Relaxed structures: Al4PSb3

Biaxial strain was applied to Al4PSb3 in the (001) plane. Positive strain is tensile. The atoms and the rest of the lattice relaxed, so that the only stress is the imposed one.

Al4PSb3 (Pmm2), -1% biaxial strain in the (001) plane, relaxed in PBEsol (VASP):
{"group": "Pmm2", "cell": {"a": 4.194, "b": 8.406, "c": 6.025}, "sites": [["Al", "1c", 0.5, 0, 0.487], ["Al", "1d", 0.5, 0.5, 0.5393], ["Al", "2g", 0, 0.2718, 0.9856], ["P", "1b", 0, 0.5, 0.7488], ["Sb", "1a", 0, 0, 0.7524], ["Sb", "2h", 0.5, 0.2629, 0.2506]]}

Al4PSb3 (Pmm2), +1% biaxial strain in the (001) plane, relaxed in PBEsol (VASP):
{"group": "Pmm2", "cell": {"a": 4.279, "b": 8.576, "c": 5.902}, "sites": [["Al", "1c", 0.5, 0, 0.4874], ["Al", "1d", 0.5, 0.5, 0.5393], ["Al", "2g", 0, 0.272, 0.9854], ["P", "1b", 0, 0.5, 0.7486], ["Sb", "1a", 0, 0, 0.7529], ["Sb", "2h", 0.5, 0.2622, 0.2506]]}

Al4PSb3 (Pmm2), +2% biaxial strain in the (001) plane, relaxed in PBEsol (VASP):
{"group": "Pmm2", "cell": {"a": 4.321, "b": 8.661, "c": 5.838}, "sites": [["Al", "1c", 0.5, 0, 0.4875], ["Al", "1d", 0.5, 0.5, 0.5394], ["Al", "2g", 0, 0.2722, 0.9852], ["P", "1b", 0, 0.5, 0.7484], ["Sb", "1a", 0, 0, 0.7531], ["Sb", "2h", 0.5, 0.2619, 0.2506]]}

Al4PSb3 (Pmm2), +2% biaxial strain in the (001) plane, other dimensions held, relaxed in PBEsol (VASP):
{"group": "Pmm2", "cell": {"a": 4.321, "b": 8.661, "c": 5.964}, "sites": [["Al", "1c", 0.5, 0, 0.4878], ["Al", "1d", 0.5, 0.5, 0.5382], ["Al", "2g", 0, 0.2721, 0.9857], ["P", "1b", 0, 0.5, 0.7494], ["Sb", "1a", 0, 0, 0.7522], ["Sb", "2h", 0.5, 0.2619, 0.2505]]}
